Relaxed structures: Nb5W

One point defect at a time was put into Nb5W: Nb vacancy (next to 4 Nb and 4 W); Nb vacancy (next to 8 Nb). The perfect cell has 24 atoms. Its lattice was held, and the atoms relaxed.

Nb5W (Cmmm), relaxed in r2SCAN+SOC:
{"group": "Cmmm", "cell": {"a": 4.618, "b": 14.015, "c": 3.263}, "sites": [["Nb", "2a", 0, 0, 0], ["Nb", "4i", 0, 0.3374, 0], ["Nb", "4j", 0, 0.1662, 0.5], ["W", "2c", 0, 0.5, 0.5]]}

A neutral Nb vacancy (next to 4 Nb and 4 W) in Nb5W (Cmmm), 24-atom cell, relaxed in r2SCAN:
{"group": "C2/m", "cell": {"a": 7.999, "b": 14.006, "c": 7.999, "beta": 109.41}, "sites": [["Nb", "2d", 0, 0.5, 0.5], ["Nb", "4g", 0, 0.3357, 0], ["Nb", "4h", 0, 0.1606, 0.5], ["Nb", "4i", 0.2498, 0, 0.7515], ["Nb", "8j", 0.1214, 0.1586, 0.8846], ["Nb", "8j", 0.1254, 0.334, 0.3702], ["Nb", "8j", 0.2464, 0.3375, 0.745], ["W", "4i", 0.1231, 0, 0.3716], ["W", "4i", 0.1286, 0.5, 0.8755]]}

A neutral Nb vacancy (next to 4 Nb and 4 W) in Nb5W (Cmmm), 24-atom cell, relaxed in PBEsol:
{"group": "C2/m", "cell": {"a": 7.941, "b": 13.829, "c": 7.941, "beta": 109.3}, "sites": [["Nb", "2d", 0, 0.5, 0.5], ["Nb", "4g", 0, 0.3354, 0], ["Nb", "4h", 0, 0.1618, 0.5], ["Nb", "4i", 0.2495, 0, 0.7512], ["Nb", "8j", 0.1218, 0.1594, 0.8834], ["Nb", "8j", 0.1252, 0.3342, 0.3708], ["Nb", "8j", 0.2475, 0.3369, 0.7462], ["W", "4i", 0.1231, 0, 0.3718], ["W", "4i", 0.1287, 0.5, 0.8763]]}

A neutral Nb vacancy (next to 4 Nb and 4 W) in Nb5W (Cmmm), 24-atom cell, relaxed in r2SCAN+SOC:
{"group": "C2/m", "cell": {"a": 7.995, "b": 14.015, "c": 7.995, "beta": 109.44}, "sites": [["Nb", "2d", 0, 0.5, 0.5], ["Nb", "4g", 0, 0.3355, 0], ["Nb", "4h", 0, 0.1608, 0.5], ["Nb", "4i", 0.2499, 0, 0.7513], ["Nb", "8j", 0.1212, 0.1583, 0.8846], ["Nb", "8j", 0.1255, 0.3341, 0.3703], ["Nb", "8j", 0.2463, 0.3374, 0.745], ["W", "4i", 0.1232, 0, 0.3714], ["W", "4i", 0.1288, 0.5, 0.8756]]}

A neutral Nb vacancy (next to 8 Nb) in Nb5W (Cmmm), 24-atom cell, relaxed in r2SCAN:
23
Lattice="4.6214 0 6.5285 -4.6214 0 6.5285 2.3107 -7.0028 3.2642" pbc="T T T"
Nb 2.305 -4.664 4.933
Nb 0 -2.359 4.896
W -2.283 -0.023 4.893
W 2.283 -0.023 4.9
Nb 2.318 -6.992 6.505
Nb 2.328 -2.296 6.512
Nb -0.084 -4.751 6.571
Nb -2.338 -2.308 6.583
Nb 2.311 -4.689 8.161
Nb 0.036 -2.301 8.153
Nb 4.585 -2.301 8.168
Nb -2.297 -6.927 9.735
Nb 4.705 -4.751 9.75
Nb -2.283 -2.308 9.738
Nb 2.303 -6.992 9.816
Nb -0.079 -4.744 9.766
Nb 2.294 -2.296 9.809
W 0 -6.993 11.425
W 4.621 -6.984 11.425
Nb 2.317 -4.664 11.389
Nb 0 -2.323 11.425
Nb 2.297 -6.927 13.115
Nb 0.079 -4.744 13.084

A neutral Nb vacancy (next to 8 Nb) in Nb5W (Cmmm), 24-atom cell, relaxed in PBEsol:
23
Lattice="4.5944 0 6.4767 -4.5944 0 6.4767 2.2972 -6.9146 3.2384" pbc="T T T"
Nb 2.291 -4.611 4.884
Nb 0 -2.321 4.858
W -2.271 -0.021 4.855
W 2.271 -0.021 4.86
Nb 2.304 -6.906 6.452
Nb -0.074 -4.676 6.515
Nb -2.321 -2.29 6.527
Nb 2.313 -2.277 6.461
Nb 2.297 -4.628 8.096
Nb 0.032 -2.275 8.089
Nb 4.563 -2.275 8.103
Nb 2.29 -6.906 9.739
Nb -2.285 -6.845 9.659
Nb -0.073 -4.669 9.689
Nb 4.668 -4.676 9.676
Nb -2.273 -2.29 9.665
Nb 2.281 -2.277 9.731
W 0 -6.908 11.334
W 4.594 -6.899 11.334
Nb 2.303 -4.611 11.308
Nb 0 -2.29 11.334
Nb 2.285 -6.845 13.009
Nb 0.073 -4.669 12.979

A neutral Nb vacancy (next to 8 Nb) in Nb5W (Cmmm), 24-atom cell, relaxed in r2SCAN+SOC:
23
Lattice="4.6181 0 6.5267 -4.6181 0 6.5267 2.309 -7.0073 3.2633" pbc="T T T"
Nb 2.302 -4.669 4.93
Nb 0 -2.359 4.895
W -2.28 -0.024 4.892
W 2.28 -0.024 4.898
Nb 2.316 -6.997 6.503
Nb 2.326 -2.299 6.509
Nb -0.085 -4.752 6.571
Nb -2.335 -2.313 6.583
Nb 2.309 -4.693 8.158
Nb 0.038 -2.301 8.151
Nb 4.58 -2.301 8.165
Nb -2.295 -6.931 9.731
Nb 4.703 -4.752 9.746
Nb -2.283 -2.313 9.734
Nb 2.302 -6.997 9.814
Nb -0.081 -4.745 9.763
Nb 2.292 -2.299 9.807
W 0 -6.998 11.422
W 4.618 -6.988 11.422
Nb 2.316 -4.669 11.386
Nb 0 -2.322 11.422
Nb 2.295 -6.931 13.113
Nb 0.081 -4.745 13.08
